Relaxed structures: MnC2N2S2

One point defect at a time was put into MnC2N2S2: N-on-C antisite; S vacancy. The perfect cell has 28 atoms. Its lattice was held, and the atoms relaxed.

MnC2N2S2 (P-1), spin-polarized, relaxed in r2SCAN+rVV10 (VASP):
{"group": "P-1", "cell": {"a": 3.843, "b": 5.655, "c": 6.098, "alpha": 102.47, "beta": 90.24, "gamma": 109.76}, "sites": [["C", "2i", 0.2429, 0.4867, 0.7795], ["Mn", "1a", 0, 0, 0], ["N", "2i", 0.1387, 0.2849, 0.8268], ["S", "2i", 0.3873, 0.7667, 0.7149]]}

MnC2N2S2 (P-1), spin-polarized, relaxed in rev-vdW-DF2 (VASP):
{"group": "P-1", "cell": {"a": 3.858, "b": 5.637, "c": 6.032, "alpha": 100.99, "beta": 90.5, "gamma": 109.93}, "sites": [["C", "2i", 0.245, 0.4904, 0.7795], ["Mn", "1a", 0, 0, 0], ["N", "2i", 0.1367, 0.2865, 0.8299], ["S", "2i", 0.3968, 0.7745, 0.7145]]}

A neutral N-on-C antisite in MnC2N2S2 (P-1), 28-atom cell, spin-polarized, relaxed in r2SCAN+rVV10 (VASP):
28
Lattice="-3.8573 -1.9134 -5.9673 0.0074 7.6863 -0.0152 6.7903 1.9383 -5.8699" pbc="T T T"
S 3.508 2.214 -10.329
S 3.838 5.821 -10.098
N 3.727 8.079 -7.811
S 0.687 1.867 -7.503
S 0.735 5.836 -7.471
C -0.898 1.852 -7.155
C 4.399 3.76 -7.195
C -0.867 5.859 -7.148
N -2.038 1.833 -6.886
N 3.263 3.792 -6.882
N -2.011 5.885 -6.902
N 3.106 7.778 -6.938
Mn 1.527 3.832 -5.851
Mn 1.303 7.644 -5.597
N 5.081 5.969 -5.183
N 5.045 1.747 -4.964
N -0.231 3.848 -4.87
C 3.987 5.9 -4.762
N -0.506 0.017 -4.687
C -1.672 0.132 -4.585
C 3.925 1.795 -4.619
C -1.374 3.868 -4.59
S 2.356 1.875 -4.158
S 2.474 5.777 -4.159
S -0.826 1.776 -1.728
S -0.369 5.474 -1.709
Mn -0.035 7.314 -0.272
Mn 0.045 3.967 -0.201

A neutral N-on-C antisite in MnC2N2S2 (P-1), 28-atom cell, spin-polarized, relaxed in rev-vdW-DF2 (VASP):
28
Lattice="-3.9196 -1.9066 -5.9871 0.0066 7.7155 -0.0328 6.6798 1.9588 -5.7559" pbc="T T T"
S 3.319 2.287 -10.225
S 3.653 5.842 -9.998
N 3.612 8.095 -7.764
S 0.625 1.954 -7.483
S 0.646 5.897 -7.444
C -0.968 1.917 -7.15
C 4.318 3.805 -7.097
C -0.963 5.875 -7.134
N -2.114 1.895 -6.876
N -2.116 5.857 -6.891
N 2.976 7.818 -6.887
N 3.173 3.832 -6.79
Mn 1.437 3.858 -5.844
Mn 1.243 7.667 -5.524
N 4.984 6.017 -5.104
N 4.96 1.732 -4.926
N -0.287 3.894 -4.865
N -0.575 0.047 -4.704
C 3.882 5.939 -4.69
C -1.748 0.173 -4.595
C 3.837 1.793 -4.568
C -1.437 3.895 -4.586
S 2.261 1.882 -4.113
S 2.35 5.792 -4.118
S -0.783 1.814 -1.71
S -0.376 5.492 -1.712
Mn -0.03 7.235 -0.289
Mn 0.042 4.001 -0.203

A neutral S vacancy in MnC2N2S2 (P-1), 28-atom cell, spin-polarized, relaxed in r2SCAN+rVV10 (VASP):
27
Lattice="-3.8573 -1.9134 -5.9673 0.0074 7.6863 -0.0152 6.7903 1.9383 -5.8699" pbc="T T T"
Mn 3.073 3.464 -11.617
S 3.625 5.682 -10.295
S 3.96 1.73 -10.066
S 0.614 2.004 -7.594
S 0.458 5.823 -7.638
C -1.137 5.745 -7.285
C -0.968 1.89 -7.221
C 4.301 3.887 -7.235
N -2.288 5.645 -7.063
N -2.113 1.823 -6.962
N 3.154 3.919 -6.985
N 3.549 7.839 -6.877
C 4.687 8.12 -6.896
Mn 6.441 9.269 -6.205
Mn 1.634 0.069 -6.01
Mn 1.381 3.945 -5.933
N -0.141 0.026 -4.948
N -0.408 3.949 -4.911
N 5.081 5.647 -4.873
N 5.061 2.197 -4.73
C -1.563 3.87 -4.71
C -1.27 -0.061 -4.631
C 3.936 5.716 -4.63
C 3.906 2.148 -4.508
S 2.304 2.019 -4.252
S 2.346 5.829 -4.304
S -0.896 1.894 -1.711

A neutral S vacancy in MnC2N2S2 (P-1), 28-atom cell, spin-polarized, relaxed in rev-vdW-DF2 (VASP):
27
Lattice="-3.9196 -1.9066 -5.9871 0.0066 7.7155 -0.0328 6.6798 1.9588 -5.7559" pbc="T T T"
Mn 2.91 3.538 -11.514
S 3.443 5.735 -10.187
S 3.766 1.823 -9.95
S 0.561 2.043 -7.552
S 0.374 5.864 -7.618
C -1.229 5.765 -7.282
C -1.032 1.919 -7.202
C 4.208 3.908 -7.14
N -2.387 5.652 -7.063
N -2.184 1.844 -6.941
N 3.054 3.943 -6.891
N 3.44 7.875 -6.828
C 4.583 8.164 -6.847
Mn 6.301 9.274 -6.174
Mn 1.571 0.094 -5.924
Mn 1.286 3.978 -5.911
N -0.208 0.047 -4.948
N -0.467 3.987 -4.908
N 4.99 5.696 -4.819
N 4.972 2.173 -4.684
C -1.628 3.908 -4.7
C -1.344 -0.018 -4.624
C 3.837 5.755 -4.574
C 3.814 2.145 -4.439
S 2.236 5.848 -4.267
S 2.203 2.024 -4.194
S -0.867 1.893 -1.705
